Crystal record: GeCSe4 (C2/m)

This crystal was modelled from SnSiO4 (C2/m; itself made from SiO2 by substitution) by replacing Si by C, then replacing O by Se, then replacing Sn by Ge.

PBEsol: plane-wave DFT (our DFT code), gave the structure

Computing times, on virtual CPUs of a shared Intel Xeon (Granite Rapids) server
Method | k-points | One run
PBEsol (our DFT code) | 7×7×7 | 3.7 min on 4 CPUs
One run is the wall time to compute the 12-atom cell from scratch, at fixed geometry with those k-points, plus any analysis of its bands, orbitals and charges, which differs between methods.

The cell's proportions changed by 26% as it relaxed. A machine-learned potential finds that this structure, once disturbed, distorts and gains at least 70 meV per atom. The formation energy's elemental references include diamond-cubic C.

Property | PBEsol
Band gap (eV) | 0.35
Formation energy (eV/atom) | 0.381
Volume per atom (Å³) | 26.39
Highest TO phonon at Γ (cm⁻¹) | 853

In PBEsol the gap is indirect; the valence edge is mainly Se p; the conduction edge is mainly Ge p and Se p. Local-orbital PBE in the program SIESTA has no result, as its relaxation didn't settle in 14 steps. The machine-learned potential PET-MAD-S 1.6 has no result, as it relaxes the parent to another structure.

At 0 K, PBEsol finds it unstable, with imaginary vibration at the zone centre (down to 105i cm⁻¹). In PBEsol it is unstable against its elements.

{"space_group": "C2/m (No. 12)", "abc_angstrom": [11.605, 6.301, 8.677], "angles": [90, 93.41, 90], "sites": [["Se", "4i", 0.6811, 0, 0.1088], ["Se", "8j", 0.3602, 0.2502, 0.3388], ["Se", "2a", 0, 0, 0], ["Se", "2c", 0, 0, 0.5], ["C", "4i", 0.2017, 0, 0.7343], ["Ge", "4i", 0.1872, 0, 0.1308]]}